Crystal record: KAgTa2O6 (R32)

KAgTa2O6 was modelled from LiAgTa2O6 (R3; itself made from LiTaO3 by substitution) by replacing Li by K.

How was it computed?
Structure relaxed by PBEsol in the program VASP. Also run on that structure: G0W0@PBE (VASP) and the hybrid HSE06@PBE (GPAW).

Computing times, on virtual CPUs of a shared server
Method | k-points | One run
PBEsol (VASP) | 6×6×6 | not given
HSE06@PBE (GPAW) | 3×3×3 | 1.7 min on 4 CPUs
G0W0@PBE (VASP) | 3×3×3 | not given
One run is the wall time to compute the 10-atom cell from scratch, at fixed geometry with those k-points, plus any analysis of its bands, orbitals and charges, which differs between methods.

The G0W0@PBE k-mesh misses a band edge, which was reached by a step of 0.09 eV along the PBEsol bands. The HSE06@PBE k-mesh misses a band edge, which was reached by a step of 0.09 eV along the PBEsol bands.

Where are the atoms?
The crystal is trigonal (R32). Its primitive cell in JSON:
{"lattice_angstrom": [[-2.7914, -1.6116, -4.5973], [0.0, 3.2233, -4.5973], [2.7914, -1.6116, -4.5973]], "species": ["K", "O", "O", "O", "O", "O", "O", "Ag", "Ta", "Ta"], "fractional": [[0.7524, 0.7524, 0.7524], [0.2313, 0.7524, 0.2735], [0.7054, 0.7993, 0.2524], [0.2524, 0.7054, 0.7993], [0.7993, 0.2524, 0.7054], [0.7524, 0.2735, 0.2313], [0.2735, 0.2313, 0.7524], [0.2524, 0.2524, 0.2524], [0.0023, 0.0023, 0.0023], [0.5024, 0.5024, 0.5024]]}

What does the calculation predict?
Property | Method and value
Band gap (eV) | PBEsol gives 2.06, G0W0@PBE gives 3.41, HSE06@PBE gives 3.97
Formation energy (eV/atom) | PBEsol gives −2.393
Volume per atom (Å³) | PBEsol gives 12.41
Highest TO phonon at Γ (cm⁻¹) | PBEsol gives 926

In PBEsol the gap is nearly direct; the valence edge is mainly O p and Ag d; the conduction edge is mainly Ta d.

What is known of its stability?
At 0 K, PBEsol finds no imaginary vibration at the zone centre. Local-orbital PBE in the program CP2K and the machine-learned potential MACE-MPA-0 relax the crystal into a higher symmetry, or very nearly so.